Relaxed structures: BaPdNiAs2

Biaxial strain was applied to BaPdNiAs2 in the (110) plane. Positive strain is tensile. The atoms and the rest of the lattice relaxed, so that the only stress is the imposed one.

BaPdNiAs2 (I-4m2), -1% biaxial strain in the (110) plane, relaxed in PBEsol (VASP):
{"group": "F222", "cell": {"a": 5.977, "b": 6.107, "c": 11.123}, "sites": [["As", "8g", 0, 0, 0.356], ["Ba", "4a", 0, 0, 0], ["Ni", "4c", 0.25, 0.25, 0.25], ["Pd", "4d", 0.25, 0.25, 0.75]]}

BaPdNiAs2 (I-4m2), -0.5% biaxial strain in the (110) plane, relaxed in PBEsol (VASP):
{"group": "F222", "cell": {"a": 6.007, "b": 6.072, "c": 11.179}, "sites": [["As", "8g", 0, 0, 0.3556], ["Ba", "4a", 0, 0, 0], ["Ni", "4c", 0.25, 0.25, 0.25], ["Pd", "4d", 0.25, 0.25, 0.75]]}

BaPdNiAs2 (I-4m2), +0.5% biaxial strain in the (110) plane, relaxed in PBEsol (VASP):
{"group": "F222", "cell": {"a": 6.004, "b": 6.067, "c": 11.291}, "sites": [["As", "8g", 0, 0, 0.3546], ["Ba", "4a", 0, 0, 0], ["Ni", "4d", 0.25, 0.25, 0.75], ["Pd", "4c", 0.25, 0.25, 0.25]]}

BaPdNiAs2 (I-4m2), +1% biaxial strain in the (110) plane, relaxed in PBEsol (VASP):
{"group": "F222", "cell": {"a": 5.971, "b": 6.098, "c": 11.347}, "sites": [["As", "8g", 0, 0, 0.354], ["Ba", "4a", 0, 0, 0], ["Ni", "4d", 0.25, 0.25, 0.75], ["Pd", "4c", 0.25, 0.25, 0.25]]}

BaPdNiAs2 (I-4m2), +1% biaxial strain in the (110) plane, other dimensions held, relaxed in PBEsol (VASP):
{"group": "F222", "cell": {"a": 6.037, "b": 6.098, "c": 11.347}, "sites": [["As", "8g", 0, 0, 0.353], ["Ba", "4a", 0, 0, 0], ["Ni", "4d", 0.25, 0.25, 0.75], ["Pd", "4c", 0.25, 0.25, 0.25]]}
